Relaxed structures: CoAgCu3

A uniaxial stress strained CoAgCu3 along [010]. Positive strain is tensile. Indices refer to the conventional cell of the ordered crystal (Imm2). The atoms and the rest of the lattice relaxed, so that the only stress is the imposed one.

CoAgCu3 (Imm2), spin-polarized, relaxed in PBE (VASP):
{"group": "Imm2", "cell": {"a": 2.643, "b": 3.662, "c": 13.442}, "sites": [["Ag", "2a", 0, 0, 0.5998], ["Co", "2a", 0, 0, 0.9885], ["Cu", "2a", 0, 0, 0.2098], ["Cu", "2a", 0, 0, 0.3986], ["Cu", "2a", 0, 0, 0.8033]]}

CoAgCu3 (Imm2), -0.5% uniaxial strain along [010], spin-polarized, relaxed in PBE (VASP):
{"group": "Imm2", "cell": {"a": 2.648, "b": 3.644, "c": 13.48}, "sites": [["Ag", "2a", 0, 0, 0.5998], ["Co", "2a", 0, 0, 0.9882], ["Cu", "2a", 0, 0, 0.21], ["Cu", "2a", 0, 0, 0.3986], ["Cu", "2a", 0, 0, 0.8034]]}

CoAgCu3 (Imm2), -1% uniaxial strain along [010], spin-polarized, relaxed in PBE (VASP):
{"group": "Imm2", "cell": {"a": 2.653, "b": 3.625, "c": 13.517}, "sites": [["Ag", "2a", 0, 0, 0.5998], ["Co", "2a", 0, 0, 0.988], ["Cu", "2a", 0, 0, 0.2102], ["Cu", "2a", 0, 0, 0.3985], ["Cu", "2a", 0, 0, 0.8034]]}

CoAgCu3 (Imm2), -1.5% uniaxial strain along [010], spin-polarized, relaxed in PBE (VASP):
{"group": "Imm2", "cell": {"a": 2.658, "b": 3.607, "c": 13.555}, "sites": [["Ag", "2a", 0, 0, 0.5998], ["Co", "2a", 0, 0, 0.9878], ["Cu", "2a", 0, 0, 0.2104], ["Cu", "2a", 0, 0, 0.3985], ["Cu", "2a", 0, 0, 0.8034]]}

CoAgCu3 (Imm2), -1.5% uniaxial strain along [010], other dimensions held, spin-polarized, relaxed in PBE (VASP):
{"group": "Imm2", "cell": {"a": 2.643, "b": 3.607, "c": 13.443}, "sites": [["Ag", "2a", 0, 0, 0.5998], ["Co", "2a", 0, 0, 0.9883], ["Cu", "2a", 0, 0, 0.21], ["Cu", "2a", 0, 0, 0.3985], ["Cu", "2a", 0, 0, 0.8033]]}
